Relaxed structures: InBiTe

The amount of Sb in InBiTe was varied, by putting it in place of one Te atom in cells of 48, 24 and 12 atoms. In each cell the atoms and the lattice relaxed.

InBiTe (Pnma), relaxed in r2SCAN+D4:
{"group": "Pnma", "cell": {"a": 17.397, "b": 4.43, "c": 5.455}, "sites": [["Bi", "4c", 0.0328, 0.25, 0.1617], ["In", "4c", 0.1701, 0.25, 0.8607], ["Te", "4c", 0.1739, 0.75, 0.522]]}

Sb substituting for Te in InBiTe (Pnma), 6.25% Sb, relaxed in r2SCAN:
48
Lattice="0.0362 8.8446 5.6394 0.0362 -8.8446 5.6394 17.4476 0 0.1195" pbc="T T T"
Bi 0.66 1.106 0.834
In 14.492 -1.101 0.963
In 5.822 -1.012 1.899
Bi 9.36 1.106 2.118
Te 14.388 -3.314 2.817
Te 14.402 1.106 2.821
Te 3.124 -1.109 2.923
Te 3.124 3.32 2.923
Bi 8.019 -5.578 3.742
In 11.698 -3.32 3.794
Bi 8.067 -1.128 3.752
In 11.717 1.106 3.801
Bi 8.067 3.339 3.752
In 11.698 5.532 3.794
In 3.022 -3.312 4.779
In 2.999 1.106 4.752
In 3.022 5.523 4.779
Bi 16.89 -5.536 4.897
Bi 16.879 -1.108 4.9
Bi 16.879 3.319 4.9
Te 11.825 -1.111 5.646
Te 11.825 3.322 5.646
Sb 5.835 -7.739 5.65
Te 11.812 -5.53 5.654
Te 11.812 7.742 5.654
Te 5.713 -3.314 5.773
Te 5.688 1.106 5.76
Te 5.713 5.525 5.773
Bi 0.666 -3.32 6.49
Bi 0.667 1.106 6.485
Bi 0.666 5.531 6.49
In 14.528 -5.532 6.602
In 14.525 -1.108 6.604
In 14.525 3.319 6.604
In 5.858 -5.621 7.538
In 5.757 -1.105 7.604
In 5.757 3.316 7.604
Bi 9.381 -3.31 7.738
Bi 9.373 1.106 7.7
Bi 9.381 5.521 7.738
Te 14.424 -3.319 8.457
Te 14.402 1.106 8.457
Te 3.08 -1.107 8.572
Te 3.08 3.319 8.572
Bi 8.055 -1.056 9.381
In 11.711 1.106 9.435
Bi 16.926 -1.097 10.537
In 3.162 1.106 10.46

Sb substituting for Te in InBiTe (Pnma), 6.25% Sb, relaxed in PBEsol (doubtful: it relaxed to a cell whose proportions differ from the given one's by over 8%):
48
Lattice="0.0137 8.8471 5.2076 0.0137 -8.8471 5.2076 17.3887 0 0.0413" pbc="T T T"
In 14.471 -1.104 0.859
Bi 0.622 1.106 0.873
In 5.828 -1.005 1.711
Bi 9.26 1.106 1.802
Te 3.063 -1.115 2.53
Te 3.063 3.326 2.53
Te 14.354 -3.321 2.7
Te 14.354 1.106 2.703
Bi 8.075 -5.563 3.494
In 11.608 -3.329 3.465
Bi 8.1 -1.134 3.525
In 11.612 1.106 3.475
Bi 8.1 3.346 3.525
In 11.608 5.54 3.465
In 2.936 1.106 4.344
Bi 16.836 -5.538 4.384
In 2.952 -3.309 4.386
Bi 16.832 -1.109 4.376
Bi 16.832 3.321 4.376
In 2.952 5.521 4.386
Sb 5.793 -7.741 5.037
Te 5.689 -3.31 5.182
Te 5.674 1.106 5.159
Te 5.689 5.522 5.182
Te 11.717 -5.531 5.321
Te 11.729 -1.116 5.308
Te 11.729 3.328 5.308
Te 11.717 7.742 5.321
In 14.485 -5.531 6.067
Bi 0.615 -3.319 6.087
In 14.483 -1.105 6.061
Bi 0.624 1.106 6.072
In 14.483 3.317 6.061
Bi 0.615 5.531 6.087
In 5.841 -5.631 6.918
Bi 9.287 1.106 6.945
Bi 9.286 -3.325 6.967
In 5.736 -1.095 7.006
In 5.736 3.307 7.006
Bi 9.286 5.537 6.967
Te 2.998 -1.103 7.768
Te 2.998 3.315 7.768
Te 14.368 -3.315 7.907
Te 14.353 1.106 7.909
Bi 8.088 -1.073 8.702
In 11.608 1.106 8.68
Bi 16.85 -1.098 9.592
In 3.052 1.106 9.657

Sb substituting for Te in InBiTe (Pnma), 6.25% Sb, relaxed in r2SCAN+D4:
48
Lattice="0.0284 8.8337 5.4856 0.0284 -8.8337 5.4856 17.4426 0 0.0923" pbc="T T T"
Bi 0.639 1.104 0.843
In 14.5 -1.1 0.906
In 5.827 -1.008 1.858
Bi 9.33 1.104 2.012
Te 14.387 -3.311 2.754
Te 3.11 -1.108 2.807
Te 14.402 1.104 2.758
Te 3.11 3.317 2.807
Bi 8.042 -5.57 3.662
In 11.679 -3.318 3.658
Bi 8.086 -1.128 3.68
In 11.698 1.104 3.665
Bi 8.086 3.336 3.68
In 11.679 5.526 3.658
In 2.977 1.104 4.63
Bi 16.891 -5.529 4.706
In 3 -3.308 4.657
Bi 16.882 -1.107 4.71
Bi 16.882 3.316 4.71
In 3 5.516 4.657
Sb 5.815 -7.729 5.463
Te 11.802 -5.524 5.512
Te 11.814 -1.11 5.503
Te 11.814 3.319 5.503
Te 11.802 7.732 5.512
Te 5.703 -3.315 5.583
Te 5.681 1.104 5.565
Te 5.703 5.524 5.583
Bi 0.641 -3.317 6.345
Bi 0.642 1.104 6.34
Bi 0.641 5.525 6.345
In 14.528 -5.525 6.391
In 14.525 -1.106 6.393
In 14.525 3.315 6.393
In 5.856 -5.617 7.343
In 5.757 -1.104 7.403
Bi 9.343 1.104 7.434
In 5.757 3.312 7.403
Bi 9.347 -3.309 7.473
Bi 9.347 5.517 7.473
Te 14.416 -3.314 8.24
Te 14.395 1.104 8.24
Te 3.063 -1.106 8.301
Te 3.063 3.315 8.301
Bi 8.07 -1.055 9.147
In 11.686 1.104 9.145
Bi 16.919 -1.096 10.192
In 3.125 1.104 10.183

Sb substituting for Te in InBiTe (Pnma), 12.5% Sb, spin-polarized, relaxed in r2SCAN:
24
Lattice="0.0482 4.4405 5.6222 0.0482 -4.4405 5.6222 17.2861 0 0.1551" pbc="T T T"
In 5.721 -1.032 1.835
Bi 9.243 1.11 2.21
Te 3.03 -1.111 2.851
Te 14.273 1.11 2.93
Bi 7.917 -1.204 3.745
In 11.578 1.11 3.92
In 3.12 -3.33 4.718
In 3.001 1.11 4.682
Bi 16.73 -1.117 4.933
Bi 16.73 3.338 4.933
Sb 5.816 -3.33 5.6
Te 11.687 -1.135 5.743
Te 5.682 1.11 5.7
Te 11.687 3.356 5.743
Bi 0.74 -3.33 6.431
Bi 0.692 1.11 6.45
In 14.409 -1.126 6.683
In 14.409 3.346 6.683
In 5.769 -1.189 7.457
Bi 9.344 1.11 7.704
Te 3.079 -1.109 8.473
Te 14.331 1.11 8.517
Bi 7.965 -1.016 9.368
In 11.637 1.11 9.486

Sb substituting for Te in InBiTe (Pnma), 12.5% Sb, spin-polarized, relaxed in PBEsol:
24
Lattice="0.028 4.4199 5.3145 0.028 -4.4199 5.3145 17.114 0 0.0861" pbc="T T T"
In 5.674 -1.018 1.714
Bi 9.125 1.105 1.945
Te 2.938 -1.106 2.577
Te 14.177 1.105 2.845
Bi 7.887 -1.189 3.584
In 11.435 1.105 3.671
In 3.023 -3.315 4.439
In 2.929 1.105 4.41
Bi 16.564 -1.11 4.532
Bi 16.564 3.32 4.532
Sb 5.751 -3.315 5.163
Te 5.648 1.105 5.275
Te 11.512 -1.135 5.495
Te 11.512 3.345 5.495
Bi 0.677 -3.315 6.155
Bi 0.636 1.105 6.17
In 14.265 -1.124 6.285
In 14.265 3.334 6.285
In 5.702 -1.192 7.028
Bi 9.189 1.105 7.151
Te 2.966 -1.104 7.892
Te 14.212 1.105 8.117
Bi 7.915 -1.021 8.898
In 11.474 1.105 8.923

Sb substituting for Te in InBiTe (Pnma), 12.5% Sb, spin-polarized, relaxed in r2SCAN+D4:
24
Lattice="0.0404 4.4305 5.4886 0.0404 -4.4305 5.4886 17.2678 0 0.1276" pbc="T T T"
In 5.724 -1.027 1.807
Bi 9.211 1.108 2.102
Te 3.016 -1.108 2.757
Te 14.262 1.108 2.866
Bi 7.936 -1.2 3.685
In 11.552 1.108 3.79
In 3.093 -3.323 4.617
In 2.98 1.108 4.585
Bi 16.719 -1.114 4.759
Bi 16.719 3.329 4.759
Sb 5.798 -3.323 5.443
Te 5.673 1.108 5.544
Te 11.664 -1.135 5.608
Te 11.664 3.35 5.608
Bi 0.712 -3.323 6.309
Bi 0.665 1.108 6.327
In 14.395 -1.125 6.488
In 14.395 3.34 6.488
In 5.764 -1.188 7.295
Bi 9.296 1.108 7.466
Te 3.057 -1.107 8.246
Te 14.31 1.108 8.316
Bi 7.976 -1.015 9.174
In 11.601 1.108 9.219

Sb substituting for Te in InBiTe (Pnma), 25% Sb, relaxed in r2SCAN:
12
Lattice="0 4.3758 0 0.0981 0 5.6636 17.1224 0 0.3139" pbc="T T T"
Sb 5.756 1.094 0.105
Bi 0.642 1.094 0.831
In 14.205 3.282 1.094
In 5.697 3.282 1.978
Bi 9.143 1.094 2.25
Te 3.01 3.282 2.943
Te 14.174 1.094 2.98
In 11.492 1.094 3.954
Bi 7.807 3.282 3.991
In 3.162 1.094 4.835
Bi 16.669 3.282 5.06
Te 11.566 3.282 5.843

Sb substituting for Te in InBiTe (Pnma), 25% Sb, relaxed in PBEsol:
12
Lattice="0 4.3607 0 0.0391 0 5.3174 16.9114 0 0.12" pbc="T T T"
Te 11.275 3.271 0.131
Bi 0.567 1.09 0.89
In 14.046 3.271 0.874
In 5.607 3.271 1.82
Bi 8.937 1.09 1.858
Te 2.872 3.271 2.661
Te 14.051 1.09 2.764
In 11.303 1.09 3.544
Bi 7.806 3.271 3.755
Bi 16.447 3.271 4.499
In 3.023 1.09 4.557
Sb 5.769 1.09 5.271

Sb substituting for Te in InBiTe (Pnma), 25% Sb, relaxed in r2SCAN+D4:
12
Lattice="0 4.3627 0 0.0849 0 5.5447 17.0678 0 0.2685" pbc="T T T"
Bi 0.618 1.091 0.847
In 14.163 3.272 1.018
In 5.688 3.272 1.948
Bi 9.079 1.091 2.135
Te 14.135 1.091 2.904
Te 2.988 3.272 2.857
In 11.438 1.091 3.816
Bi 7.819 3.272 3.941
In 3.124 1.091 4.748
Bi 16.617 3.272 4.884
Sb 5.828 1.091 5.622
Te 11.504 3.272 5.706
